Relaxed structures: Mg2OsH6

In Mg2OsH6, one Mg atom in 16 was replaced by Li, Na or Sc. All runs used one cell of 72 atoms, in which the atoms and the lattice relaxed.

Mg2OsH6 (Fm-3m), relaxed in r2SCAN (VASP):
{"group": "Fm-3m", "cell": {"a": 6.633}, "sites": [["H", "24e", 0, 0, 0.2542], ["Mg", "8c", 0.25, 0.25, 0.25], ["Os", "4a", 0, 0, 0]]}

Li substituting for Mg in Mg2OsH6 (Fm-3m), 1 in 16, spin-polarized, relaxed in r2SCAN (VASP):
{"group": "F-43m", "cell": {"a": 13.279}, "sites": [["H", "48h", 0.0004, 0.1242, 0.3758], ["H", "48h", 0.0019, 0.1249, 0.8751], ["H", "48h", 0.1236, 0.1236, 0.7535], ["H", "48h", 0.1249, 0.1249, 0.2521], ["Li", "4b", 0, 0, 0.5], ["Mg", "4a", 0, 0, 0], ["Mg", "4c", 0.25, 0.25, 0.25], ["Mg", "4d", 0.25, 0.25, 0.75], ["Mg", "24f", 0, 0, 0.2538], ["Mg", "24g", 0.0003, 0.25, 0.75], ["Os", "16e", 0.125, 0.125, 0.125], ["Os", "16e", 0.1267, 0.1267, 0.6267]]}

Li substituting for Mg in Mg2OsH6 (Fm-3m), 1 in 16, spin-polarized, relaxed in PBEsol (VASP):
{"group": "F-43m", "cell": {"a": 13.234}, "sites": [["H", "48h", 0.0032, 0.125, 0.125], ["H", "48h", 0.0046, 0.1267, 0.6267], ["H", "48h", 0.1251, 0.1251, 0.747], ["H", "48h", 0.1267, 0.1267, 0.2485], ["Li", "4c", 0.25, 0.25, 0.25], ["Mg", "4a", 0, 0, 0], ["Mg", "4b", 0, 0, 0.5], ["Mg", "4d", 0.25, 0.25, 0.75], ["Mg", "24f", 0, 0, 0.2505], ["Mg", "24g", 0.0035, 0.25, 0.25], ["Os", "16e", 0.1234, 0.1234, 0.3766], ["Os", "16e", 0.125, 0.125, 0.875]]}

Na substituting for Mg in Mg2OsH6 (Fm-3m), 1 in 16, spin-polarized, relaxed in r2SCAN (VASP):
{"group": "F-43m", "cell": {"a": 13.326}, "sites": [["H", "48h", 0.0011, 0.1269, 0.6269], ["H", "48h", 0.0016, 0.1249, 0.8751], ["H", "48h", 0.1242, 0.1242, 0.7544], ["H", "48h", 0.125, 0.125, 0.2517], ["Mg", "4a", 0, 0, 0], ["Mg", "4c", 0.25, 0.25, 0.25], ["Mg", "4d", 0.25, 0.25, 0.75], ["Mg", "24f", 0, 0, 0.252], ["Mg", "24g", 0.0004, 0.25, 0.75], ["Na", "4b", 0, 0, 0.5], ["Os", "16e", 0.125, 0.125, 0.125], ["Os", "16e", 0.1282, 0.1282, 0.6282]]}

Na substituting for Mg in Mg2OsH6 (Fm-3m), 1 in 16, spin-polarized, relaxed in PBEsol (VASP):
{"group": "F-43m", "cell": {"a": 13.283}, "sites": [["H", "48h", 0.0002, 0.1265, 0.6265], ["H", "48h", 0.0027, 0.1249, 0.8751], ["H", "48h", 0.1239, 0.1239, 0.7555], ["H", "48h", 0.125, 0.125, 0.2527], ["Mg", "4a", 0, 0, 0], ["Mg", "4c", 0.25, 0.25, 0.25], ["Mg", "4d", 0.25, 0.25, 0.75], ["Mg", "24f", 0, 0, 0.252], ["Mg", "24g", 0.0008, 0.25, 0.75], ["Na", "4b", 0, 0, 0.5], ["Os", "16e", 0.1249, 0.1249, 0.1249], ["Os", "16e", 0.1283, 0.1283, 0.6283]]}

Sc substituting for Mg in Mg2OsH6 (Fm-3m), 1 in 16, spin-polarized, relaxed in r2SCAN (VASP):
{"group": "F-43m", "cell": {"a": 13.283}, "sites": [["H", "48h", 0.0021, 0.1252, 0.3748], ["H", "48h", 0.0033, 0.1236, 0.8764], ["H", "48h", 0.125, 0.125, 0.7522], ["H", "48h", 0.1254, 0.1254, 0.2517], ["Mg", "4b", 0, 0, 0.5], ["Mg", "4c", 0.25, 0.25, 0.25], ["Mg", "4d", 0.25, 0.25, 0.75], ["Mg", "24f", 0, 0, 0.2524], ["Mg", "24g", 0.0007, 0.25, 0.75], ["Os", "16e", 0.1248, 0.1248, 0.1248], ["Os", "16e", 0.1249, 0.1249, 0.6249], ["Sc", "4a", 0, 0, 0]]}

Sc substituting for Mg in Mg2OsH6 (Fm-3m), 1 in 16, spin-polarized, relaxed in PBEsol (VASP):
{"group": "F-43m", "cell": {"a": 13.229}, "sites": [["H", "48h", 0.0033, 0.1253, 0.6253], ["H", "48h", 0.005, 0.1228, 0.1228], ["H", "48h", 0.1249, 0.1249, 0.2465], ["H", "48h", 0.1254, 0.1254, 0.7475], ["Mg", "4b", 0, 0, 0.5], ["Mg", "4c", 0.25, 0.25, 0.25], ["Mg", "4d", 0.25, 0.25, 0.75], ["Mg", "24f", 0, 0, 0.2522], ["Mg", "24g", 0.001, 0.25, 0.25], ["Os", "16e", 0.1243, 0.1243, 0.8757], ["Os", "16e", 0.1249, 0.1249, 0.3751], ["Sc", "4a", 0, 0, 0]]}
